Crystal record: V4CrSe4 (I4/m)

V4CrSe4 was modelled from V5Te4 (I4/m) by replacing 20% of the V by Cr in an ordered pattern, then replacing Te by Se.

We optimised the atoms and lattice with plane-wave r2SCAN in VASP, keeping the symmetry. We then ran the hybrid HSE06 (VASP) on the result. For comparison we relaxed it with PBEsol (VASP) and the machine-learned potential PET-OMat-S.

Computing times, on virtual CPUs of a shared Intel Xeon server
Method | k-points | One run
r2SCAN (VASP) | 8×8×8 | not given
r2SCAN (GPAW) | 8×8×8 | 5.1 min on 8 CPUs
PBEsol (VASP) | 8×8×8 | not given
rMGGAC (VASP) | 8×8×8 | not given
HSE06 (VASP) | 5×5×5 | not given
PET-OMat-S | n/a | under 1 s on 1 CPU
PBEsol+DMFT (w2dynamics) | 10×10×10 | not given
One run is the wall time to compute the 9-atom cell from scratch, at fixed geometry with those k-points, plus any analysis of its bands, orbitals and charges, which differs between methods. DMFT's k-points and times are for primitive cells, which can have fewer atoms, and one run covers its bands and all the iterations of its loop.

The properties listed below are for a state with no moment on Cr. The density of states is a broadened average over interpolated bands, and can be 20% or more from the value at the Fermi level itself.

The crystal is tetragonal (I4/m). Its primitive cell in POSCAR format:
V4CrSe4
1.0
-4.4918 4.4918 1.9014
4.4918 -4.4918 1.9014
4.4918 4.4918 -1.9014
Cr V Se
1 4 4
Direct
0 0 0
0.3341 0.4035 0.7376
0.6659 0.5965 0.2624
0.5965 0.3341 0.9305
0.4035 0.6659 0.0695
0.0687 0.2704 0.3391
0.9313 0.7296 0.6609
0.7296 0.0687 0.7983
0.2704 0.9313 0.2017

Band gap (eV): r2SCAN gives 0.30, HSE06 gives 0.77, PBEsol gives 0.00
Formation energy (eV/atom): r2SCAN gives −0.682, PBEsol gives −0.620, PET-OMat-S gives −0.558
Volume per atom (Å³): r2SCAN gives 17.05, PBEsol gives 16.13, PET-OMat-S gives 16.79
Bulk modulus (GPa): PET-OMat-S gives 55
Density of states at E_F (states/eV per atom): PBEsol gives 0.43

In r2SCAN the gap is indirect; the valence edge is mainly V d; the conduction edge is mainly V d. Dynamical mean-field theory (PBEsol+DMFT in w2dynamics; U = 4.5 eV and J = 0.7 eV on Cr d; U = 4.9 eV and J = 0.64 eV on V d; a static U of 3 eV on Se p) describes the paramagnet at 600 K. Such results depend on U and J, and some true Mott insulators stay metals. The paramagnet is a semimetal, or has a gap too narrow to survive at this temperature. It has no large unscreened d moment.

At 0 K, PET-OMat-S finds no imaginary vibration in a supercell of 72 atoms.